Relaxed structures: Ta3B2

In Ta3B2, every B atom was replaced by Be or Ga. Each began in the structure of Ta3B2, and the atoms and the lattice relaxed within its symmetry.

Ta3B2 (P4/mbm), relaxed in PBEsol (VASP):
{"group": "P4/mbm", "cell": {"a": 6.159, "c": 3.269}, "sites": [["B", "4g", 0.1085, 0.3915, 0], ["Ta", "2a", 0, 0, 0], ["Ta", "4h", 0.1775, 0.6775, 0.5]]}

Ta3B2 (P4/mbm), relaxed in LDA (GPAW):
{"group": "P4/mbm", "cell": {"a": 6.112, "c": 3.243}, "sites": [["B", "4g", 0.1078, 0.3922, 0], ["Ta", "2a", 0, 0, 0], ["Ta", "4h", 0.1777, 0.6777, 0.5]]}

Ta3Be2 (P4/mbm), relaxed in PBEsol (VASP):
{"group": "P4/mbm", "cell": {"a": 6.459, "c": 3.315}, "sites": [["Be", "4g", 0.1139, 0.3861, 0], ["Ta", "2a", 0, 0, 0], ["Ta", "4h", 0.179, 0.679, 0.5]]}

Ta3Be2 (P4/mbm), relaxed in LDA (GPAW):
{"group": "P4/mbm", "cell": {"a": 6.392, "c": 3.299}, "sites": [["Be", "4g", 0.1138, 0.3862, 0], ["Ta", "2a", 0, 0, 0], ["Ta", "4h", 0.179, 0.679, 0.5]]}

Ta3Ga2 (P4/mbm), relaxed in PBEsol (VASP):
{"group": "P4/mbm", "cell": {"a": 6.83, "c": 3.475}, "sites": [["Ga", "4g", 0.1259, 0.3741, 0], ["Ta", "2a", 0, 0, 0], ["Ta", "4h", 0.1753, 0.6753, 0.5]]}

Ta3Ga2 (P4/mbm), relaxed in LDA (GPAW):
{"group": "P4/mbm", "cell": {"a": 6.794, "c": 3.451}, "sites": [["Ga", "4g", 0.1264, 0.3736, 0], ["Ta", "2a", 0, 0, 0], ["Ta", "4h", 0.1752, 0.6752, 0.5]]}

Ta3Be2 (P4/mbm), held on the lattice of Ta3B2, relaxed in PBEsol (VASP):
{"group": "P4/mbm", "cell": {"a": 6.159, "c": 3.269}, "sites": [["Be", "4g", 0.1133, 0.3867, 0], ["Ta", "2a", 0, 0, 0], ["Ta", "4h", 0.179, 0.679, 0.5]]}

Ta3Be2 (P4/mbm), held on the lattice of Ta3B2, relaxed in LDA (GPAW):
{"group": "P4/mbm", "cell": {"a": 6.112, "c": 3.243}, "sites": [["Be", "4g", 0.1133, 0.3867, 0], ["Ta", "2a", 0, 0, 0], ["Ta", "4h", 0.1789, 0.6789, 0.5]]}
